Relaxed structures: Pt3Zn2

Films of Pt3Zn2 with (10-11) faces were cut to different thicknesses. Each has the bulk's composition, and bare surfaces. Indices refer to the conventional cell of the ordered crystal (R-3m). On the cubic axes of the simpler crystal in which Zn and Pt aren't told apart, (10-11) is of the type {733}. The in-plane lattice was held at the bulk's, and all atoms relaxed.

Pt3Zn2 (R-3m), relaxed in r2SCAN:
{"group": "R-3m", "cell": {"a": 2.829, "c": 31.657}, "sites": [["Pt", "3a", 0, 0, 0], ["Pt", "6c", 0, 0, 0.2042], ["Zn", "6c", 0, 0, 0.3992]]}

Pt3Zn2 (R-3m), relaxed in PBEsol:
{"group": "R-3m", "cell": {"a": 2.802, "c": 31.737}, "sites": [["Pt", "3a", 0, 0, 0], ["Pt", "6c", 0, 0, 0.2037], ["Zn", "6c", 0, 0, 0.3993]]}

The (10-11) surface of Pt3Zn2 (R-3m), 4.8 Å film, relaxed in r2SCAN:
10
Lattice="10.678 -0.0166 0 -0.3704 2.8049 0 0 0 17.3528" pbc="T T F"
Zn 8.238 2.515 6.387
Pt 4.202 0.555 7.324
Pt 10.146 1.34 7.511
Pt 6.281 2.256 7.821
Zn 1.791 0.237 8.021
Zn 8.152 1.077 9.332
Pt 3.292 1.862 9.532
Pt 10.105 2.761 9.842
Pt 5.742 0.758 10.029
Zn 1.336 1.603 10.966

The (10-11) surface of Pt3Zn2 (R-3m), 4.8 Å film, relaxed in PBEsol:
10
Lattice="10.7023 0.0002 0 -0.3669 2.7781 0 0 0 17.3528" pbc="T T F"
Zn 8.252 2.503 6.398
Pt 4.21 0.556 7.339
Pt 10.168 1.343 7.519
Pt 6.274 2.242 7.807
Zn 1.796 0.237 8.052
Zn 8.172 1.079 9.301
Pt 3.328 1.853 9.545
Pt 10.135 2.752 9.834
Pt 5.758 0.761 10.013
Zn 1.35 1.592 10.955

The (10-11) surface of Pt3Zn2 (R-3m), 7.3 Å film, relaxed in r2SCAN:
15
Lattice="10.678 -0.0166 0 -0.3704 2.8049 0 0 0 19.7728" pbc="T T F"
Zn 8.178 2.507 6.533
Pt 4.175 0.551 7.112
Pt 10.239 1.352 7.487
Zn 1.848 0.244 8.003
Pt 6.129 2.236 7.97
Zn 8.163 1.078 9
Pt 3.485 1.887 9.378
Pt 9.942 2.74 9.886
Pt 6.091 0.804 10.395
Zn 1.412 1.613 10.772
Pt 3.446 0.455 11.803
Zn 7.728 2.447 11.77
Pt 10.014 1.323 12.286
Pt 5.401 2.14 12.661
Zn 1.398 0.185 13.24

The (10-11) surface of Pt3Zn2 (R-3m), 7.3 Å film, relaxed in PBEsol:
15
Lattice="10.7023 0.0002 0 -0.3669 2.7781 0 0 0 19.7728" pbc="T T F"
Zn 8.196 2.496 6.567
Pt 4.176 0.551 7.131
Pt 10.266 1.356 7.517
Pt 6.125 2.222 7.967
Zn 1.855 0.245 8.054
Zn 8.168 1.079 9.014
Pt 3.536 1.88 9.399
Pt 9.968 2.73 9.886
Pt 6.065 0.801 10.373
Zn 1.434 1.603 10.759
Zn 7.746 2.436 11.718
Pt 3.477 0.459 11.805
Pt 10.038 1.326 12.256
Pt 5.426 2.13 12.642
Zn 1.405 0.186 13.206

The (10-11) surface of Pt3Zn2 (R-3m), 9.7 Å film, relaxed in r2SCAN:
20
Lattice="10.678 -0.0166 0 -0.3704 2.8049 0 0 0 22.1928" pbc="T T F"
Zn 8.16 2.505 6.482
Pt 4.11 0.543 7.16
Pt 10.213 1.349 7.458
Pt 6.106 2.233 7.926
Zn 1.804 0.238 8.061
Zn 8.15 1.076 8.937
Pt 3.495 1.888 9.423
Pt 10.004 2.748 9.879
Pt 6.036 0.797 10.399
Zn 1.427 1.615 10.848
Zn 7.78 2.454 11.345
Pt 3.542 0.468 11.794
Pt 9.881 1.305 12.313
Pt 5.712 2.181 12.77
Zn 1.428 0.189 13.256
Zn 7.774 1.027 14.132
Pt 3.101 1.836 14.267
Pt 9.672 2.704 14.734
Pt 5.467 0.722 15.033
Zn 1.047 1.565 15.711

The (10-11) surface of Pt3Zn2 (R-3m), 9.7 Å film, relaxed in PBEsol:
20
Lattice="10.7023 0.0002 0 -0.3669 2.7781 0 0 0 22.1928" pbc="T T F"
Zn 8.18 2.494 6.533
Pt 4.125 0.545 7.178
Pt 10.244 1.353 7.504
Pt 6.103 2.219 7.948
Zn 1.819 0.24 8.104
Zn 8.162 1.078 8.962
Pt 3.531 1.88 9.439
Pt 10.028 2.738 9.897
Pt 6.028 0.796 10.391
Zn 1.448 1.604 10.842
Zn 7.787 2.442 11.351
Pt 3.573 0.472 11.802
Pt 9.909 1.309 12.295
Pt 5.703 2.166 12.754
Zn 1.439 0.19 13.231
Zn 7.783 1.028 14.088
Pt 3.131 1.827 14.245
Pt 9.692 2.693 14.689
Pt 5.476 0.723 15.015
Zn 1.054 1.553 15.66
